Relaxed structures: SiO2

Films of SiO2 with (001) faces were cut to different thicknesses. Each has the bulk's composition, and bare surfaces. The in-plane lattice was held at the bulk's, and all atoms relaxed.

The (001) surface of SiO2 (P41212), 5.3 Å film, relaxed in PBEsol (Quantum ESPRESSO):
9
Lattice="5.0367 0 0 0 5.0367 0 0 0 17.5497" pbc="T T F"
O 1.049 0.873 6.93
Si 0.85 4.506 7.49
O 4.464 3.745 7.56
O 1.922 3.562 8.212
Si 3.427 3.427 8.775
O 3.562 1.922 9.338
O 3.745 4.464 9.989
Si 4.506 0.85 10.059
O 0.873 1.049 10.619
